Relaxed structures: Sn7ZnO8

Biaxial strain was applied to Sn7ZnO8 in the (001) plane. Positive strain is tensile. Indices refer to the conventional cell of the ordered crystal (Pmm2). The atoms and the rest of the lattice relaxed, so that the only stress is the imposed one.

Sn7ZnO8 (Pmm2), -0.5% biaxial strain in the (001) plane, relaxed in r2SCAN+D3(BJ) (VASP):
{"group": "Pmm2", "cell": {"a": 3.796, "b": 7.523, "c": 9.545}, "sites": [["O", "1c", 0.5, 0, 0.0123], ["O", "1c", 0.5, 0, 0.4956], ["O", "1d", 0.5, 0.5, 0.5098], ["O", "1d", 0.5, 0.5, 0.9983], ["O", "2g", 0, 0.2435, 0.005], ["O", "2g", 0, 0.2523, 0.5], ["Sn", "1a", 0, 0, 0.1298], ["Sn", "1a", 0, 0, 0.6204], ["Sn", "1b", 0, 0.5, 0.6279], ["Sn", "2h", 0.5, 0.245, 0.8864], ["Sn", "2h", 0.5, 0.2543, 0.3805], ["Zn", "1b", 0, 0.5, 0.0621]]}

Sn7ZnO8 (Pmm2), -0.5% biaxial strain in the (001) plane, relaxed in PBE+D3(BJ) (VASP):
{"group": "Pmm2", "cell": {"a": 3.843, "b": 7.603, "c": 9.486}, "sites": [["O", "1c", 0.5, 0, 0.0117], ["O", "1c", 0.5, 0, 0.4977], ["O", "1d", 0.5, 0.5, 0.5087], ["O", "1d", 0.5, 0.5, 0.9997], ["O", "2g", 0, 0.2443, 0.0046], ["O", "2g", 0, 0.252, 0.5001], ["Sn", "1a", 0, 0, 0.1315], ["Sn", "1a", 0, 0, 0.623], ["Sn", "1b", 0, 0.5, 0.629], ["Sn", "2h", 0.5, 0.2452, 0.8844], ["Sn", "2h", 0.5, 0.253, 0.3789], ["Zn", "1b", 0, 0.5, 0.0627]]}

Sn7ZnO8 (Pmm2), -1% biaxial strain in the (001) plane, relaxed in r2SCAN+D3(BJ) (VASP):
{"group": "Pmm2", "cell": {"a": 3.777, "b": 7.485, "c": 9.57}, "sites": [["O", "1c", 0.5, 0, 0.0126], ["O", "1c", 0.5, 0, 0.4949], ["O", "1d", 0.5, 0.5, 0.5099], ["O", "1d", 0.5, 0.5, 0.9982], ["O", "2g", 0, 0.2434, 0.0052], ["O", "2g", 0, 0.2525, 0.4996], ["Sn", "1a", 0, 0, 0.1301], ["Sn", "1a", 0, 0, 0.6202], ["Sn", "1b", 0, 0.5, 0.6282], ["Sn", "2h", 0.5, 0.2452, 0.8862], ["Sn", "2h", 0.5, 0.2547, 0.3799], ["Zn", "1b", 0, 0.5, 0.0642]]}

Sn7ZnO8 (Pmm2), -1% biaxial strain in the (001) plane, relaxed in PBE+D3(BJ) (VASP):
{"group": "Pmm2", "cell": {"a": 3.824, "b": 7.564, "c": 9.515}, "sites": [["O", "1c", 0.5, 0, 0.0118], ["O", "1c", 0.5, 0, 0.4969], ["O", "1d", 0.5, 0.5, 0.5089], ["O", "1d", 0.5, 0.5, 0.9998], ["O", "2g", 0, 0.2441, 0.0047], ["O", "2g", 0, 0.2521, 0.4997], ["Sn", "1a", 0, 0, 0.1317], ["Sn", "1a", 0, 0, 0.6227], ["Sn", "1b", 0, 0.5, 0.6292], ["Sn", "2h", 0.5, 0.2454, 0.8842], ["Sn", "2h", 0.5, 0.2535, 0.3783], ["Zn", "1b", 0, 0.5, 0.0652]]}

Sn7ZnO8 (Pmm2), -1.5% biaxial strain in the (001) plane, relaxed in r2SCAN+D3(BJ) (VASP):
{"group": "Pmm2", "cell": {"a": 3.758, "b": 7.447, "c": 9.608}, "sites": [["O", "1c", 0.5, 0, 0.013], ["O", "1c", 0.5, 0, 0.4943], ["O", "1d", 0.5, 0.5, 0.51], ["O", "1d", 0.5, 0.5, 0.9978], ["O", "2g", 0, 0.2432, 0.0053], ["O", "2g", 0, 0.2526, 0.4993], ["Sn", "1a", 0, 0, 0.1304], ["Sn", "1a", 0, 0, 0.62], ["Sn", "1b", 0, 0.5, 0.6284], ["Sn", "2h", 0.5, 0.2451, 0.8861], ["Sn", "2h", 0.5, 0.2551, 0.3795], ["Zn", "1b", 0, 0.5, 0.0658]]}

Sn7ZnO8 (Pmm2), -1.5% biaxial strain in the (001) plane, relaxed in PBE+D3(BJ) (VASP):
{"group": "Pmm2", "cell": {"a": 3.804, "b": 7.526, "c": 9.544}, "sites": [["O", "1c", 0.5, 0, 0.0119], ["O", "1c", 0.5, 0, 0.4961], ["O", "1d", 0.5, 0.5, 0.5091], ["O", "1d", 0.5, 0.5, 0.9997], ["O", "2g", 0, 0.244, 0.0048], ["O", "2g", 0, 0.2523, 0.4993], ["Sn", "1a", 0, 0, 0.1318], ["Sn", "1a", 0, 0, 0.6224], ["Sn", "1b", 0, 0.5, 0.6295], ["Sn", "2h", 0.5, 0.2457, 0.8841], ["Sn", "2h", 0.5, 0.2541, 0.3777], ["Zn", "1b", 0, 0.5, 0.0676]]}

Sn7ZnO8 (Pmm2), -1.5% biaxial strain in the (001) plane, other dimensions held, relaxed in r2SCAN+D3(BJ) (VASP):
{"group": "Pmm2", "cell": {"a": 3.758, "b": 7.447, "c": 9.519}, "sites": [["O", "1c", 0.5, 0, 0.0127], ["O", "1c", 0.5, 0, 0.4944], ["O", "1d", 0.5, 0.5, 0.5099], ["O", "1d", 0.5, 0.5, 0.9983], ["O", "2g", 0, 0.2433, 0.0053], ["O", "2g", 0, 0.2526, 0.4992], ["Sn", "1a", 0, 0, 0.131], ["Sn", "1a", 0, 0, 0.6209], ["Sn", "1b", 0, 0.5, 0.6292], ["Sn", "2h", 0.5, 0.2455, 0.8853], ["Sn", "2h", 0.5, 0.255, 0.3785], ["Zn", "1b", 0, 0.5, 0.0669]]}

Sn7ZnO8 (Pmm2), -1.5% biaxial strain in the (001) plane, other dimensions held, relaxed in PBE+D3(BJ) (VASP):
{"group": "Pmm2", "cell": {"a": 3.804, "b": 7.526, "c": 9.454}, "sites": [["O", "1c", 0.5, 0, 0.0116], ["O", "1c", 0.5, 0, 0.496], ["O", "1d", 0.5, 0.5, 0.0007], ["O", "1d", 0.5, 0.5, 0.5089], ["O", "2g", 0, 0.2441, 0.005], ["O", "2g", 0, 0.2523, 0.499], ["Sn", "1a", 0, 0, 0.1326], ["Sn", "1a", 0, 0, 0.6232], ["Sn", "1b", 0, 0.5, 0.6303], ["Sn", "2h", 0.5, 0.2461, 0.8834], ["Sn", "2h", 0.5, 0.2541, 0.3765], ["Zn", "1b", 0, 0.5, 0.069]]}
